Hf3GaN2 (P63/mmc)

The starting structure is a calculated one from the Open Quantum Materials Database.

How was it computed?
The geometry is from r2SCAN (our DFT code, 500 eV cutoff) under symmetry constraints. Values from PBEsol (our DFT code), the machine-learned potential MACE-MPA-0 and the hybrid HSE06 (our DFT code) follow a separate relaxation.

Computing times, on virtual CPUs of a shared AMD EPYC server
Method | k-points | One run
r2SCAN (our DFT code) | 12×12×2 | 70 s on 1 CPU
r2SCAN (VASP) | 12×12×2 | not given
PBEsol (our DFT code) | 12×12×2 | 47 s on 1 CPU
rMGGAC (VASP) | 12×12×2 | not given
r2SCAN+SOC (our DFT code) | 12×12×2 | 1.7 min on 2 CPUs
HSE06 (our DFT code) | 11×11×2 | 39 s on 8 CPUs
HSE12 (our DFT code) | 11×11×2 | 40 s on 8 CPUs
MACE-MPA-0 | n/a | under 1 s on 1 CPU
One run is the wall time to compute the 12-atom cell from scratch, at fixed geometry with those k-points, plus any analysis of its bands, orbitals and charges, which differs between methods.

HSE06 tends to make a metal's bands too wide and its moments too large, so a GGA is often nearer to measurement. The density of states is a broadened average over interpolated bands, and can be 20% or more from the value at the Fermi level itself.

What does the calculation predict?
Property | Method and value
Formation energy (eV/atom) | r2SCAN gives −1.429, PBEsol gives −1.427, MACE-MPA-0 gives −1.349, HSE06 gives −1.358
Bulk modulus (GPa) | PBEsol gives 198, MACE-MPA-0 gives 173, HSE06 gives 197
Density of states within 0.4 eV of E_F (states/eV per atom) | r2SCAN gives 0.35, PBEsol gives 0.38, HSE06 gives 0.30
Shear modulus (GPa) | PBEsol gives 127, MACE-MPA-0 gives 95, HSE06 gives 137

What is known of its stability?
At 0 K, PBEsol finds no imaginary vibration at the zone centre.

Where are the atoms?
The crystal is hexagonal (P63/mmc). Its primitive cell in extended XYZ format, in Å:
12
Lattice="3.1816 0 0 -1.5908 2.7554 0 0 0 19.2799" pbc="T T T"
N 0 1.837 10.925
N 1.591 0.918 8.355
N 1.591 0.918 1.285
N 0 1.837 17.995
Ga 0 0 4.82
Ga 0 0 14.46
Hf 0 0 0
Hf 0 0 9.64
Hf 0 1.837 2.626
Hf 1.591 0.918 16.654
Hf 1.591 0.918 12.266
Hf 0 1.837 7.014